Relaxed structures: LaYAg2

In LaYAg2, one Ag atom in 16 was replaced by Li or Pt. All runs used one cell of 32 atoms, in which the atoms and the lattice relaxed.

LaYAg2 (Fm-3m), relaxed in r2SCAN+D3(BJ)-ATM:
{"group": "Fm-3m", "cell": {"a": 7.417}, "sites": [["Ag", "8c", 0.25, 0.25, 0.25], ["La", "4a", 0, 0, 0], ["Y", "4b", 0, 0, 0.5]]}

LaYAg2 (Fm-3m), relaxed in HSE06:
{"group": "Fm-3m", "cell": {"a": 7.498}, "sites": [["Ag", "8c", 0.25, 0.25, 0.25], ["La", "4a", 0, 0, 0], ["Y", "4b", 0, 0, 0.5]]}

Li substituting for Ag in LaYAg2 (Fm-3m), 1 in 16, relaxed in r2SCAN:
{"group": "F-43m", "cell": {"a": 14.927}, "sites": [["Ag", "4b", 0, 0, 0.5], ["Ag", "4c", 0.25, 0.25, 0.25], ["Ag", "4d", 0.25, 0.25, 0.75], ["Ag", "24f", 0, 0, 0.2437], ["Ag", "24g", 0.0001, 0.25, 0.25], ["La", "16e", 0.1239, 0.1239, 0.6239], ["La", "16e", 0.1262, 0.1262, 0.1262], ["Li", "4a", 0, 0, 0], ["Y", "16e", 0.1246, 0.1246, 0.3754], ["Y", "16e", 0.1275, 0.1275, 0.8725]]}

Li substituting for Ag in LaYAg2 (Fm-3m), 1 in 16, relaxed in PBEsol:
{"group": "F-43m", "cell": {"a": 14.715}, "sites": [["Ag", "4b", 0, 0, 0.5], ["Ag", "4c", 0.25, 0.25, 0.25], ["Ag", "4d", 0.25, 0.25, 0.75], ["Ag", "24f", 0, 0, 0.2438], ["Ag", "24g", 0.0001, 0.25, 0.25], ["La", "16e", 0.1239, 0.1239, 0.6239], ["La", "16e", 0.1263, 0.1263, 0.1263], ["Li", "4a", 0, 0, 0], ["Y", "16e", 0.1247, 0.1247, 0.3753], ["Y", "16e", 0.1275, 0.1275, 0.8725]]}

Li substituting for Ag in LaYAg2 (Fm-3m), 1 in 16, relaxed in r2SCAN+D3(BJ)-ATM:
{"group": "F-43m", "cell": {"a": 14.849}, "sites": [["Ag", "4b", 0, 0, 0.5], ["Ag", "4c", 0.25, 0.25, 0.25], ["Ag", "4d", 0.25, 0.25, 0.75], ["Ag", "24f", 0, 0, 0.244], ["Ag", "24g", 0.0002, 0.25, 0.25], ["La", "16e", 0.124, 0.124, 0.624], ["La", "16e", 0.126, 0.126, 0.126], ["Li", "4a", 0, 0, 0], ["Y", "16e", 0.1247, 0.1247, 0.3753], ["Y", "16e", 0.1274, 0.1274, 0.8726]]}

Li substituting for Ag in LaYAg2 (Fm-3m), 1 in 16, relaxed in HSE06:
{"group": "F-43m", "cell": {"a": 15.01}, "sites": [["Ag", "4b", 0, 0, 0.5], ["Ag", "4c", 0.25, 0.25, 0.25], ["Ag", "4d", 0.25, 0.25, 0.75], ["Ag", "24f", 0, 0, 0.245], ["Ag", "24g", 0.0001, 0.25, 0.25], ["La", "16e", 0.124, 0.124, 0.624], ["La", "16e", 0.1258, 0.1258, 0.1258], ["Li", "4a", 0, 0, 0], ["Y", "16e", 0.1248, 0.1248, 0.3752], ["Y", "16e", 0.1271, 0.1271, 0.8729]]}

Pt substituting for Ag in LaYAg2 (Fm-3m), 1 in 16, relaxed in r2SCAN:
{"group": "F-43m", "cell": {"a": 14.87}, "sites": [["Ag", "4b", 0, 0, 0.5], ["Ag", "4c", 0.25, 0.25, 0.25], ["Ag", "4d", 0.25, 0.25, 0.75], ["Ag", "24f", 0, 0, 0.2574], ["Ag", "24g", 0.0009, 0.25, 0.25], ["La", "16e", 0.122, 0.122, 0.122], ["La", "16e", 0.1272, 0.1272, 0.6272], ["Pt", "4a", 0, 0, 0], ["Y", "16e", 0.1192, 0.1192, 0.8808], ["Y", "16e", 0.1259, 0.1259, 0.3741]]}

Pt substituting for Ag in LaYAg2 (Fm-3m), 1 in 16, relaxed in PBEsol:
{"group": "F-43m", "cell": {"a": 14.667}, "sites": [["Ag", "4b", 0, 0, 0.5], ["Ag", "4c", 0.25, 0.25, 0.25], ["Ag", "4d", 0.25, 0.25, 0.75], ["Ag", "24f", 0, 0, 0.2571], ["Ag", "24g", 0.0009, 0.25, 0.25], ["La", "16e", 0.1215, 0.1215, 0.1215], ["La", "16e", 0.1269, 0.1269, 0.6269], ["Pt", "4a", 0, 0, 0], ["Y", "16e", 0.1199, 0.1199, 0.8801], ["Y", "16e", 0.1261, 0.1261, 0.3739]]}

Pt substituting for Ag in LaYAg2 (Fm-3m), 1 in 16, relaxed in r2SCAN+D3(BJ)-ATM:
{"group": "F-43m", "cell": {"a": 14.8}, "sites": [["Ag", "4b", 0, 0, 0.5], ["Ag", "4c", 0.25, 0.25, 0.25], ["Ag", "4d", 0.25, 0.25, 0.75], ["Ag", "24f", 0, 0, 0.2572], ["Ag", "24g", 0.0008, 0.25, 0.25], ["La", "16e", 0.122, 0.122, 0.122], ["La", "16e", 0.127, 0.127, 0.627], ["Pt", "4a", 0, 0, 0], ["Y", "16e", 0.1196, 0.1196, 0.8804], ["Y", "16e", 0.126, 0.126, 0.374]]}

Pt substituting for Ag in LaYAg2 (Fm-3m), 1 in 16, relaxed in HSE06:
{"group": "F-43m", "cell": {"a": 14.952}, "sites": [["Ag", "4b", 0, 0, 0.5], ["Ag", "4c", 0.25, 0.25, 0.25], ["Ag", "4d", 0.25, 0.25, 0.75], ["Ag", "24f", 0, 0, 0.2566], ["Ag", "24g", 0.0008, 0.25, 0.25], ["La", "16e", 0.1218, 0.1218, 0.1218], ["La", "16e", 0.1269, 0.1269, 0.6269], ["Pt", "4a", 0, 0, 0], ["Y", "16e", 0.1191, 0.1191, 0.8809], ["Y", "16e", 0.1259, 0.1259, 0.3741]]}
